Relaxed structures: AlTaO4

The crystal structure of AlTaO4 was changed from Pbcn to Cmmm, C2/m or I41md. The composition was held, and the atoms and the lattice relaxed within each structure's symmetry.

AlTaO4 (Pbcn), relaxed in WC (SIESTA):
{"group": "Pbcn", "cell": {"a": 4.462, "b": 11.322, "c": 4.771}, "sites": [["Al", "4c", 0, 0.4347, 0.25], ["O", "8d", 0.228, 0.3119, 0.0815], ["O", "8d", 0.2346, 0.4427, 0.5773], ["Ta", "4c", 0, 0.1687, 0.25]]}

AlTaO4 (C2/m), relaxed in WC (SIESTA):
{"group": "C2/m", "cell": {"a": 12.176, "b": 3.788, "c": 6.468, "beta": 107.73}, "sites": [["Al", "4i", 0.2009, 0, 0.8203], ["O", "4i", 0.0572, 0, 0.8654], ["O", "4i", 0.141, 0.5, 0.2009], ["O", "4i", 0.141, 0, 0.5241], ["O", "4i", 0.2372, 0.5, 0.8566], ["Ta", "4i", 0.1056, 0, 0.2316]]}

AlTaO4 (I41md), relaxed in WC (SIESTA):
{"group": "I4_1md", "cell": {"a": 6.469, "c": 5.929}, "sites": [["Al", "4a", 0, 0, 0.2509], ["O", "8b", 0, 0.2999, 0.2525], ["O", "8b", 0, 0.306, 0.7414], ["Ta", "4a", 0, 0, 0.7614]]}
